Relaxed structures: CrPdAs

Films of CrPdAs with (10-10) faces were cut to different thicknesses. Each has the bulk's composition, and bare surfaces. Indices refer to the conventional cell of the ordered crystal (P-62m). The in-plane lattice was held at the bulk's, and all atoms relaxed.

CrPdAs (P-62m), spin-polarized, relaxed in PBEsol:
{"group": "P-62m", "cell": {"a": 6.477, "c": 3.648}, "sites": [["As", "1b", 0, 0, 0.5], ["As", "2c", "1/3", "2/3", 0], ["Cr", "3f", 0, 0.7357, 0], ["Pd", "3g", 0, 0.3892, 0.5]]}

The (10-10) surface of CrPdAs (P-62m), 5.6 Å film, spin-polarized, relaxed in PBEsol:
9
Lattice="6.4745 0 0 0 3.6504 0 0 0 17.3674" pbc="T T F"
Pd 4.69 1.825 6.747
As 6.416 0 6.8
Cr 2.381 0 7.115
Cr 4.88 0 8.684
Pd 0.628 1.825 8.684
As 3.126 1.825 8.684
Cr 2.381 0 10.252
As 6.416 0 10.567
Pd 4.69 1.825 10.621

The (10-10) surface of CrPdAs (P-62m), 5.6 Å film, spin-polarized, relaxed in r2SCAN:
9
Lattice="6.6253 0 0 0 3.687 0 0 0 17.3674" pbc="T T F"
As 6.565 0 6.66
Pd 4.889 1.843 6.753
Cr 2.412 0 7.058
Cr 4.982 0 8.684
Pd 0.565 1.843 8.684
As 3.16 1.843 8.684
Cr 2.412 0 10.309
Pd 4.889 1.843 10.615
As 6.565 0 10.707

The (10-10) surface of CrPdAs (P-62m), 11.2 Å film, spin-polarized, relaxed in PBEsol:
18
Lattice="6.4745 0 0 0 3.6504 0 0 0 22.9726" pbc="T T F"
As 6.472 0 6.793
Pd 4.733 1.825 6.777
Cr 2.452 0 7.112
Pd 0.676 1.825 8.55
Cr 4.927 0 8.742
As 3.183 1.825 8.711
Cr 2.312 0 10.137
As 6.425 0 10.587
Pd 4.43 1.825 10.9
Pd 1.192 1.825 12.072
As 3.188 0 12.386
Cr 5.549 0 12.836
Cr 1.689 0 14.231
As 6.42 1.825 14.262
Pd 3.914 1.825 14.422
Cr 5.69 0 15.86
As 3.234 0 16.18
Pd 1.496 1.825 16.195

The (10-10) surface of CrPdAs (P-62m), 11.2 Å film, spin-polarized, relaxed in r2SCAN:
18
Lattice="6.6253 0 0 0 3.687 0 0 0 22.9726" pbc="T T F"
As 6.615 0 6.585
Pd 4.887 1.843 6.707
Cr 2.51 0 6.927
Pd 0.742 1.843 8.283
As 3.257 1.843 8.604
Cr 5.105 0 8.691
Cr 2.293 0 10.09
As 6.539 0 10.627
Pd 4.492 1.843 10.879
Pd 1.179 1.843 12.093
As 3.226 0 12.345
Cr 5.606 0 12.883
Cr 1.792 0 14.282
As 6.569 1.843 14.369
Pd 4.054 1.843 14.689
Cr 5.823 0 16.046
Pd 1.574 1.843 16.266
As 3.303 0 16.388

The (10-10) surface of CrPdAs (P-62m), 16.8 Å film, spin-polarized, relaxed in PBEsol:
27
Lattice="6.4745 0 0 0 3.6504 0 0 0 28.5778" pbc="T T F"
As 0.016 0 6.786
Pd 4.752 1.825 6.774
Cr 2.47 0 7.118
Pd 0.697 1.825 8.547
Cr 4.947 0 8.732
As 3.201 1.825 8.714
Cr 2.331 0 10.149
As 6.447 0 10.576
Pd 4.453 1.825 10.892
Pd 1.214 1.825 12.094
As 3.194 0 12.412
Cr 5.582 0 12.821
Cr 1.675 0 14.289
Pd 3.918 1.825 14.289
As 6.447 1.825 14.289
Cr 5.582 0 15.757
As 3.194 0 16.166
Pd 1.214 1.825 16.484
Pd 4.453 1.825 17.686
As 6.447 0 18.002
Cr 2.331 0 18.428
Cr 4.947 0 19.846
As 3.201 1.825 19.864
Pd 0.697 1.825 20.031
Cr 2.47 0 21.46
As 0.016 0 21.792
Pd 4.752 1.825 21.804

The (10-10) surface of CrPdAs (P-62m), 16.8 Å film, spin-polarized, relaxed in r2SCAN:
27
Lattice="6.6253 0 0 0 3.687 0 0 0 28.5778" pbc="T T F"
As 0.007 0 6.528
Pd 4.906 1.843 6.634
Cr 2.522 0 6.874
Pd 0.763 1.843 8.25
As 3.278 1.843 8.542
Cr 5.116 0 8.608
Cr 2.346 0 10.061
As 6.579 0 10.517
Pd 4.528 1.843 10.795
Pd 1.223 1.843 12.052
As 3.257 0 12.355
Cr 5.671 0 12.76
Cr 1.755 0 14.289
Pd 4.019 1.843 14.289
As 6.588 1.843 14.289
Cr 5.671 0 15.818
As 3.257 0 16.223
Pd 1.223 1.843 16.526
Pd 4.528 1.843 17.783
As 6.579 0 18.061
Cr 2.346 0 18.516
Cr 5.116 0 19.97
As 3.278 1.843 20.036
Pd 0.763 1.843 20.328
Cr 2.522 0 21.704
Pd 4.906 1.843 21.943
As 0.007 0 22.05

The (10-10) surface of CrPdAs (P-62m), 22.4 Å film, spin-polarized, relaxed in PBEsol:
36
Lattice="6.4745 0 0 0 3.6504 0 0 0 34.183" pbc="T T F"
As 0.026 0 6.788
Pd 4.762 1.825 6.777
Cr 2.479 0 7.119
Pd 0.706 1.825 8.549
Cr 4.955 0 8.735
As 3.21 1.825 8.716
Cr 2.342 0 10.151
As 6.458 0 10.579
Pd 4.466 1.825 10.892
Pd 1.221 1.825 12.094
As 3.204 0 12.412
Cr 5.588 0 12.824
Cr 1.68 0 14.279
Pd 3.925 1.825 14.289
As 6.449 1.825 14.293
Cr 5.594 0 15.773
As 3.208 0 16.152
Pd 1.235 1.825 16.471
Pd 4.472 1.825 17.712
As 6.446 0 18.031
Cr 2.356 0 18.41
Cr 4.917 0 19.904
Pd 0.687 1.825 19.894
As 3.212 1.825 19.89
Cr 2.351 0 21.359
As 6.442 0 21.771
Pd 4.459 1.825 22.089
Pd 1.229 1.825 23.291
As 3.22 0 23.604
Cr 5.579 0 24.032
Cr 1.718 0 25.448
As 6.447 1.825 25.467
Pd 3.943 1.825 25.634
Cr 5.717 0 27.064
As 3.263 0 27.395
Pd 1.524 1.825 27.406

The (10-10) surface of CrPdAs (P-62m), 22.4 Å film, spin-polarized, relaxed in r2SCAN:
36
Lattice="6.6253 0 0 0 3.687 0 0 0 34.183" pbc="T T F"
As 0.016 0 6.456
Pd 4.915 1.843 6.567
Cr 2.531 0 6.803
Pd 0.772 1.843 8.175
Cr 5.126 0 8.542
As 3.286 1.843 8.473
Cr 2.35 0 9.989
As 6.584 0 10.456
Pd 4.536 1.843 10.728
Pd 1.222 1.843 11.98
As 3.267 0 12.277
Cr 5.676 0 12.701
Cr 1.766 0 14.203
Pd 4.038 1.843 14.243
As 6.598 1.843 14.223
Cr 5.707 0 15.786
As 3.287 0 16.124
Pd 1.261 1.843 16.422
Pd 4.574 1.843 17.761
As 6.599 0 18.059
Cr 2.394 0 18.397
Pd 0.725 1.843 19.94
Cr 5.079 0 19.98
As 3.285 1.843 19.96
Cr 2.363 0 21.482
As 6.58 0 21.906
Pd 4.535 1.843 22.203
Pd 1.223 1.843 23.455
As 3.272 0 23.727
Cr 5.663 0 24.194
Cr 1.813 0 25.641
As 6.599 1.843 25.71
Pd 4.085 1.843 26.008
Cr 5.844 0 27.38
Pd 1.603 1.843 27.616
As 3.329 0 27.727
